LaBiO2Te (P21/m)

LaBiO2Te was built from LaBiO2Se (P21/m) by replacing Se by Te.

Method
HSE06: hybrid DFT (VASP), gave the structure
r2SCAN: meta-GGA DFT (VASP), relaxed for itself
SevenNet-0: machine-learned potential, relaxed for itself
Hartree-Fock: Hartree-Fock theory (VASP), at the HSE06 geometry

Computing times, on virtual CPUs of a shared Intel Xeon server
Method | k-points | One run
HSE06 (VASP) | 2×3×2 | 7.8 min on 16 CPUs
r2SCAN (VASP) | 4×7×4 | 3.6 min on 8 CPUs
mBJ (VASP) | 4×7×4 | 9.8 min on 2 CPUs
Hartree-Fock (VASP) | 3×4×2 | 12 min on 16 CPUs
SevenNet-0 | n/a | under 1 s on 1 CPU
One run is the wall time to compute the 10-atom cell from scratch, at fixed geometry with those k-points, plus any analysis of its bands, orbitals and charges, which differs between methods. Semilocal runs correct the energies, forces and stresses of HSE06 (VASP) for a coarse k-mesh, and a single run's time leaves them out.

The Hartree-Fock k-mesh misses a band edge, which was reached by a step of 0.28 eV along the r2SCAN bands. Spin-orbit coupling is left out of the properties listed below, though the crystal holds Bi and Te. Hartree-Fock is exact exchange with no correlation, and so no screening. Hartree-Fock typically makes a semiconductor's gap 5.9 eV too wide. The HSE06 k-mesh is coarse, which can put its gap about 0.1 eV off.

Structure
The crystal is monoclinic, P21/m (No. 11), with a = 7.251 Å, b = 4.153 Å, c = 8.066 Å, β = 107.9°. Its sites are O 2e (0.000, 1/4, 0.374), 2e (0.013, 1/4, 0.888); Te 2e (0.440, 1/4, 0.233); La 2e (0.166, 3/4, 0.415); Bi 2e (0.819, 1/4, 0.055). La has 4 O at 2.37 to 2.39 and 3 Te at 3.35 to 3.49 Å; Bi has 4 O at 2.23 to 2.51 and 4 Te at 3.25 to 4.28 Å.

Properties
Property | Method and value
Band gap (eV) | HSE06 gives 2.10, r2SCAN gives 1.72, Hartree-Fock gives 7.34
Formation energy (eV/atom) | HSE06 gives −2.008, r2SCAN gives −2.121, SevenNet-0 gives −1.977
Volume per atom (Å³) | HSE06 gives 23.12, r2SCAN gives 23.30, SevenNet-0 gives 23.26
Bulk modulus (GPa) | SevenNet-0 gives 59
Harmonic-mean electron mass (m_e) | r2SCAN gives 0.865
Harmonic-mean hole mass (m_e) | r2SCAN gives 0.51

In HSE06 the gap is indirect; the valence edge is mainly Te p.

Stability
At 0 K, PBEsol in the program VASP finds almost no stiffness against one strain.